Relaxed structures: Zn3P2

Biaxial strain was applied to Zn3P2 in the (001) plane. Positive strain is tensile. The atoms and the rest of the lattice relaxed, so that the only stress is the imposed one.

Zn3P2 (P42/nmc), -1% biaxial strain in the (001) plane, relaxed in PBEsol (GPAW):
{"group": "P4_2/nmc", "origin": 2, "cell": {"a": 7.902, "c": 11.331}, "sites": [["P", "4c", 0.25, 0.75, 0.5016], ["P", "4d", 0.25, 0.25, 0.0043], ["P", "8f", 0.0019, 0.5019, 0.25], ["Zn", "8g", 0.0026, 0.75, 0.3927], ["Zn", "8g", 0.0275, 0.75, 0.8614], ["Zn", "8g", 0.028, 0.25, 0.866]]}

Zn3P2 (P42/nmc), +1% biaxial strain in the (001) plane, relaxed in PBEsol (GPAW):
{"group": "P4_2/nmc", "origin": 2, "cell": {"a": 8.062, "c": 11.095}, "sites": [["P", "4c", 0.25, 0.75, 0.0003], ["P", "4d", 0.25, 0.25, 0.0044], ["P", "8f", 0.0017, 0.5017, 0.25], ["Zn", "8g", 0.0015, 0.75, 0.3938], ["Zn", "8g", 0.0291, 0.25, 0.8651], ["Zn", "8g", 0.03, 0.75, 0.8604]]}

Zn3P2 (P42/nmc), +2% biaxial strain in the (001) plane, relaxed in PBEsol (GPAW):
{"group": "P4_2/nmc", "origin": 2, "cell": {"a": 8.142, "c": 10.973}, "sites": [["P", "4c", 0.25, 0.75, 0.0012], ["P", "4d", 0.25, 0.25, 0.0046], ["P", "8f", 0.0018, 0.5018, 0.25], ["Zn", "8g", 0.0011, 0.75, 0.3943], ["Zn", "8g", 0.0296, 0.25, 0.8647], ["Zn", "8g", 0.0312, 0.75, 0.8598]]}

Zn3P2 (P42/nmc), +2% biaxial strain in the (001) plane, other dimensions held, relaxed in PBEsol (GPAW):
{"group": "P4_2/nmc", "origin": 2, "cell": {"a": 8.142, "c": 11.214}, "sites": [["P", "4c", 0.25, 0.75, 0.5001], ["P", "4d", 0.25, 0.25, 0.0044], ["P", "8f", 0.0026, 0.5026, 0.25], ["Zn", "8g", 0.0016, 0.75, 0.3957], ["Zn", "8g", 0.0315, 0.25, 0.8641], ["Zn", "8g", 0.0325, 0.75, 0.8589]]}
